PtPdSi2 (P21)

This crystal was built from CoPdSi2 (P21; itself made from CoSi by substitution) by replacing Co by Pt.

How was it computed?
We optimised the atoms and lattice with plane-wave r2SCAN in VASP, keeping the symmetry. For comparison we relaxed it with PBEsol (VASP) and the machine-learned potential PET-OMat-S.

Computing times, on virtual CPUs of a shared Intel Xeon server
Method | k-points | One run
r2SCAN (VASP) | 8×8×9 | not given
r2SCAN (GPAW) | 8×8×9 | 8.1 min on 8 CPUs
PBEsol (VASP) | 8×8×9 | not given
SCAN (VASP) | 8×8×9 | not given
PET-OMat-S | n/a | under 1 s on 1 CPU
One run is the wall time to compute the 8-atom cell from scratch, at fixed geometry with those k-points, plus any analysis of its bands, orbitals and charges, which differs between methods.

An atom moved by 0.9 Å as the cell relaxed, so its bonds may not be those that it was built with. The cell's proportions changed by 68% as it relaxed. To within 0.02 Å, the relaxed crystal has the higher symmetry Pmn21. In a test of crystals so near a higher symmetry, about one in twenty had stopped over 1 meV per atom short of its minimum. The density of states is a broadened average over interpolated bands, and can be 20% or more from the value at the Fermi level itself.

Where are the atoms?
{"space_group": "P21 (No. 4)", "abc_angstrom": [3.555, 6.022, 5.586], "angles": [90, 90.01, 90], "sites": [["Si", "2a", 0.75, 0.4212, 0.4322], ["Si", "2a", 0.25, 0.5789, 0.0745], ["Pt", "2a", 0.25, 0.3068, 0.7515], ["Pd", "2a", 0.25, 0.1931, 0.2503]]}

What does the calculation predict?
Method | Formation energy (eV/atom) | Volume per atom (Å³) | Bulk modulus (GPa) | Density of states at E_F (states/eV per atom)
r2SCAN | −0.613 | 14.95 | n/a | 0.24
PBEsol | −0.692 | 14.72 | n/a | 0.25
PET-OMat-S | −0.606 | 15.21 | 158 | n/a

It has no band gap in r2SCAN.

What is known of its stability?
At 0 K, PET-OMat-S finds no imaginary vibration in a supercell of 64 atoms.